Relaxed structures: SnGeO4

In SnGeO4, one Ge atom in 4 was replaced by Al or Bi. All runs used one cell of 24 atoms, in which the atoms and the lattice relaxed.

Al substituting for Ge in SnGeO4 (Pmn21), 1 in 4, spin-polarized, relaxed in PBE (GPAW):
24
Lattice="3.0796 -0.0111 4.6358 -3.0796 -0.0111 4.6358 0 -9.327 0.0223" pbc="T T T"
Ge 0 -5.737 0.026
O 0 -7.12 1.357
O 0 -2.719 1.487
Ge -1.521 -3.62 2.326
Ge 1.521 -3.62 2.326
O 0 -9.029 3.242
O 0 -4.446 3.242
O -1.537 -2.229 3.653
O 1.537 -2.229 3.653
O -1.554 -6.591 3.826
O 1.554 -6.591 3.826
Sn 0 -1.272 4.624
Al 0 -5.75 4.668
O -1.539 -0.313 5.546
O 1.539 -0.313 5.546
O -1.551 -4.901 5.562
O 1.551 -4.901 5.562
O 0 -7.134 5.98
O 0 -2.759 6.128
Sn -1.529 -8.058 6.97
Sn 1.529 -8.058 6.97
O 0 -9.066 7.881
O 0 -4.454 7.874
Sn 0 -1.283 9.255

Bi substituting for Ge in SnGeO4 (Pmn21), 1 in 4, relaxed in PBE (GPAW):
24
Lattice="3.1637 -0.0368 4.7175 -3.1637 -0.0368 4.7175 0 -9.5306 0.0742" pbc="T T T"
Ge 0 -5.848 0.051
O 0 -2.682 1.524
O 0 -7.314 1.552
Sn -1.583 -8.363 2.432
Sn 1.583 -8.363 2.432
Ge -1.569 -3.584 2.376
Ge 1.569 -3.584 2.376
O 0 -4.367 3.234
O 0 -9.254 3.403
O -1.586 -2.244 3.725
O 1.586 -2.244 3.725
O -1.775 -6.837 3.899
O 1.775 -6.837 3.899
Sn 0 -1.328 4.71
Bi 0 -5.891 4.777
O -1.58 -0.389 5.633
O 1.58 -0.389 5.633
O -1.754 -4.976 5.731
O 1.754 -4.976 5.731
O 0 -7.547 6.183
O 0 -2.86 6.186
O 0 -4.554 7.97
O 0 -9.387 8.066
Sn 0 -1.36 9.425
